Relaxed structures: MgZnO2

A uniaxial stress strained MgZnO2 along [001]. Positive strain is tensile. The atoms and the rest of the lattice relaxed, so that the only stress is the imposed one.

MgZnO2 (P-4m2), relaxed in BLYP (SIESTA):
{"group": "P-4m2", "cell": {"a": 3.321, "c": 4.623}, "sites": [["Mg", "1a", 0, 0, 0], ["O", "2g", 0, 0.5, 0.2462], ["Zn", "1c", 0.5, 0.5, 0.5]]}

MgZnO2 (P-4m2), -2% uniaxial strain along [001], relaxed in r2SCAN (VASP):
{"group": "P-4m2", "cell": {"a": 3.267, "c": 4.412}, "sites": [["Mg", "1a", 0, 0, 0], ["O", "2g", 0, 0.5, 0.2458], ["Zn", "1c", 0.5, 0.5, 0.5]]}

MgZnO2 (P-4m2), -2% uniaxial strain along [001], relaxed in PBEsol (Quantum ESPRESSO):
{"group": "P-4m2", "cell": {"a": 3.276, "c": 4.391}, "sites": [["Mg", "1a", 0, 0, 0], ["O", "2g", 0, 0.5, 0.2475], ["Zn", "1c", 0.5, 0.5, 0.5]]}

MgZnO2 (P-4m2), -2% uniaxial strain along [001], relaxed in BLYP (SIESTA):
{"group": "P-4m2", "cell": {"a": 3.348, "c": 4.53}, "sites": [["Mg", "1a", 0, 0, 0], ["O", "2g", 0, 0.5, 0.2462], ["Zn", "1c", 0.5, 0.5, 0.5]]}

MgZnO2 (P-4m2), -1% uniaxial strain along [001], relaxed in r2SCAN (VASP):
{"group": "P-4m2", "cell": {"a": 3.253, "c": 4.457}, "sites": [["Mg", "1a", 0, 0, 0], ["O", "2g", 0, 0.5, 0.2458], ["Zn", "1c", 0.5, 0.5, 0.5]]}

MgZnO2 (P-4m2), -1% uniaxial strain along [001], relaxed in PBEsol (Quantum ESPRESSO):
{"group": "P-4m2", "cell": {"a": 3.262, "c": 4.436}, "sites": [["Mg", "1a", 0, 0, 0], ["O", "2g", 0, 0.5, 0.2475], ["Zn", "1c", 0.5, 0.5, 0.5]]}

MgZnO2 (P-4m2), -1% uniaxial strain along [001], relaxed in BLYP (SIESTA):
{"group": "P-4m2", "cell": {"a": 3.334, "c": 4.576}, "sites": [["Mg", "1a", 0, 0, 0], ["O", "2g", 0, 0.5, 0.2461], ["Zn", "1c", 0.5, 0.5, 0.5]]}

MgZnO2 (P-4m2), +1% uniaxial strain along [001], relaxed in r2SCAN (VASP):
{"group": "P-4m2", "cell": {"a": 3.226, "c": 4.547}, "sites": [["Mg", "1a", 0, 0, 0], ["O", "2g", 0, 0.5, 0.2459], ["Zn", "1c", 0.5, 0.5, 0.5]]}

MgZnO2 (P-4m2), +1% uniaxial strain along [001], relaxed in PBEsol (Quantum ESPRESSO):
{"group": "P-4m2", "cell": {"a": 3.235, "c": 4.526}, "sites": [["Mg", "1a", 0, 0, 0], ["O", "2g", 0, 0.5, 0.2475], ["Zn", "1c", 0.5, 0.5, 0.5]]}

MgZnO2 (P-4m2), +1% uniaxial strain along [001], relaxed in BLYP (SIESTA):
{"group": "P-4m2", "cell": {"a": 3.309, "c": 4.669}, "sites": [["Mg", "1a", 0, 0, 0], ["O", "2g", 0, 0.5, 0.2462], ["Zn", "1c", 0.5, 0.5, 0.5]]}

MgZnO2 (P-4m2), +2% uniaxial strain along [001], relaxed in r2SCAN (VASP):
{"group": "P-4m2", "cell": {"a": 3.212, "c": 4.592}, "sites": [["Mg", "1a", 0, 0, 0], ["O", "2g", 0, 0.5, 0.2459], ["Zn", "1c", 0.5, 0.5, 0.5]]}

MgZnO2 (P-4m2), +2% uniaxial strain along [001], relaxed in PBEsol (Quantum ESPRESSO):
{"group": "P-4m2", "cell": {"a": 3.221, "c": 4.57}, "sites": [["Mg", "1a", 0, 0, 0], ["O", "2g", 0, 0.5, 0.2475], ["Zn", "1c", 0.5, 0.5, 0.5]]}

MgZnO2 (P-4m2), +2% uniaxial strain along [001], relaxed in BLYP (SIESTA):
{"group": "P-4m2", "cell": {"a": 3.295, "c": 4.715}, "sites": [["Mg", "1a", 0, 0, 0], ["O", "2g", 0, 0.5, 0.2463], ["Zn", "1c", 0.5, 0.5, 0.5]]}

MgZnO2 (P-4m2), +2% uniaxial strain along [001], other dimensions held, relaxed in r2SCAN (VASP):
{"group": "P-4m2", "cell": {"a": 3.239, "c": 4.592}, "sites": [["Mg", "1a", 0, 0, 0], ["O", "2g", 0, 0.5, 0.2461], ["Zn", "1c", 0.5, 0.5, 0.5]]}

MgZnO2 (P-4m2), +2% uniaxial strain along [001], other dimensions held, relaxed in PBEsol (Quantum ESPRESSO):
{"group": "P-4m2", "cell": {"a": 3.248, "c": 4.57}, "sites": [["Mg", "1a", 0, 0, 0], ["O", "2g", 0, 0.5, 0.2478], ["Zn", "1c", 0.5, 0.5, 0.5]]}

MgZnO2 (P-4m2), +2% uniaxial strain along [001], other dimensions held, relaxed in BLYP (SIESTA):
{"group": "P-4m2", "cell": {"a": 3.321, "c": 4.715}, "sites": [["Mg", "1a", 0, 0, 0], ["O", "2g", 0, 0.5, 0.2465], ["Zn", "1c", 0.5, 0.5, 0.5]]}
